Hf3ScTi4Sb4 (I4mm)

Hf3ScTi4Sb4 was modelled from ScTiP (P4/nmm) by replacing 75% of the Sc by Hf in an ordered pattern, then replacing P by Sb.

How was it computed?
Structure relaxed by r2SCAN in our DFT code. Relaxed separately: the hybrid HSE06 (our DFT code), PBEsol (our DFT code) and the machine-learned potential MACE-MPA-0.

Computing times, on virtual CPUs of a shared Intel Xeon server
Method | k-points | One run
r2SCAN (our DFT code) | 6×6×6 | 3 min on 1 CPU
PBEsol (our DFT code) | 6×6×6 | 1.7 min on 1 CPU
v2-sregTM (VASP) | 6×6×6 | not given
r2SCAN+SOC (our DFT code) | 6×6×6 | 2.6 min on 4 CPUs
HSE06 (our DFT code) | 6×6×6 | 2.3 min on 12 CPUs
MACE-MPA-0 | n/a | under 1 s on 1 CPU
One run is the wall time to compute the 12-atom cell from scratch, at fixed geometry with those k-points, plus any analysis of its bands, orbitals and charges, which differs between methods.

HSE06 tends to make a metal's bands too wide and its moments too large, so a GGA is often nearer to measurement. The density of states is a broadened average over interpolated bands, and can be 20% or more from the value at the Fermi level itself.

Where are the atoms?
data_Hf3ScTi4Sb4
_symmetry_space_group_name_H-M 'I4mm'
_symmetry_Int_Tables_number 107
_cell_length_a 5.568
_cell_length_b 5.568
_cell_length_c 15.652
_cell_angle_alpha 90
_cell_angle_beta 90
_cell_angle_gamma 90
loop_
_atom_site_label
_atom_site_fract_x
_atom_site_fract_y
_atom_site_fract_z
Sb1 0 0.5 0.1212
Sb2 0 0 0.3784
Sb3 0 0 0.8791
Hf1 0 0.5 0.4332
Hf2 0 0 0.5649
Sc1 0 0 0.0671
Ti1 0.2502 0.2502 0.2504

What does the calculation predict?
Property | r2SCAN | HSE06 | PBEsol | MACE-MPA-0
Formation energy (eV/atom) | −0.650 | −0.681 | −0.628 | −0.567
Volume per atom (Å³) | 20.22 | 20.09 | 19.67 | 20.05
Bulk modulus (GPa) | n/a | n/a | 125 | 116
Density of states within 0.4 eV of E_F (states/eV per atom) | 0.61 | 0.46 | 0.64 | n/a
Shear modulus (GPa) | n/a | n/a | 56 | 37
Debye temperature from elasticity (K) | n/a | n/a | 310 | 254
Highest phonon at Γ (cm⁻¹) | 314 | n/a | 315 | 245

It has no band gap in r2SCAN, and the states at the Fermi level are mainly Ti d and Hf d. It has none in HSE06 either.

What is known of its stability?
At 0 K, r2SCAN finds no imaginary vibration at the zone centre.